Relaxed structures: BaSrPb2O6

The Sr and Ba atoms of BaSrPb2O6 were arranged in different patterns on the sites that they share. All patterns used one cell of 20 atoms with 4 of these sites, and the atoms and the lattice relaxed.

BaSrPb2O6 (Pmma), Pmma order with 67% unlike pairs, unstable to distortion according to a learned potential, relaxed in PBEsol (Quantum ESPRESSO):
{"group": "Pmma", "cell": {"a": 8.439, "b": 5.971, "c": 6.049}, "sites": [["Ba", "2f", 0.25, 0.5, 0.9914], ["O", "2e", 0.25, 0, 0.099], ["O", "2f", 0.25, 0.5, 0.4216], ["O", "8l", 0.0526, 0.2441, 0.7445], ["Pb", "2a", 0, 0, 0], ["Pb", "2d", 0, 0.5, 0.5], ["Sr", "2e", 0.25, 0, 0.5164]]}

BaSrPb2O6 (Pmma), Pmma order with 67% unlike pairs, unstable to distortion according to a learned potential, relaxed in LDA (SIESTA):
{"group": "Pmma", "cell": {"a": 8.441, "b": 5.936, "c": 6.059}, "sites": [["Ba", "2f", 0.25, 0.5, 0.9905], ["O", "2e", 0.25, 0, 0.1052], ["O", "2f", 0.25, 0.5, 0.415], ["O", "8l", 0.0586, 0.2441, 0.7445], ["Pb", "2a", 0, 0, 0], ["Pb", "2d", 0, 0.5, 0.5], ["Sr", "2e", 0.25, 0, 0.5175]]}

BaSrPb2O6 (Pmma), Pmma order with 33% unlike pairs, unstable to distortion according to a learned potential, relaxed in r2SCAN (VASP):
{"group": "Pmma", "cell": {"a": 5.997, "b": 8.467, "c": 6.065}, "sites": [["Ba", "2e", 0.25, 0, 0.7401], ["O", "2e", 0.25, 0, 0.1762], ["O", "2f", 0.25, 0.5, 0.3464], ["O", "4g", 0, 0.3071, 0], ["O", "4h", 0, 0.2084, 0.5], ["Pb", "4k", 0.25, 0.2543, 0.2504], ["Sr", "2f", 0.25, 0.5, 0.7618]]}

BaSrPb2O6 (Pmma), Pmma order with 33% unlike pairs, unstable to distortion according to a learned potential, relaxed in PBEsol (Quantum ESPRESSO):
{"group": "Pmma", "cell": {"a": 5.972, "b": 8.446, "c": 6.044}, "sites": [["Ba", "2e", 0.25, 0, 0.7392], ["O", "2e", 0.25, 0, 0.1742], ["O", "2f", 0.25, 0.5, 0.3511], ["O", "4g", 0, 0.3106, 0], ["O", "4h", 0, 0.2058, 0.5], ["Pb", "4k", 0.25, 0.2546, 0.2506], ["Sr", "2f", 0.25, 0.5, 0.7642]]}

BaSrPb2O6 (Pmma), Pmma order with 33% unlike pairs, unstable to distortion according to a learned potential, relaxed in LDA (SIESTA):
{"group": "Pmma", "cell": {"a": 5.938, "b": 8.445, "c": 6.055}, "sites": [["Ba", "2e", 0.25, 0, 0.7392], ["O", "2e", 0.25, 0, 0.1679], ["O", "2f", 0.25, 0.5, 0.3578], ["O", "4g", 0, 0.3161, 0], ["O", "4h", 0, 0.1991, 0.5], ["Pb", "4k", 0.25, 0.2546, 0.2506], ["Sr", "2f", 0.25, 0.5, 0.7662]]}
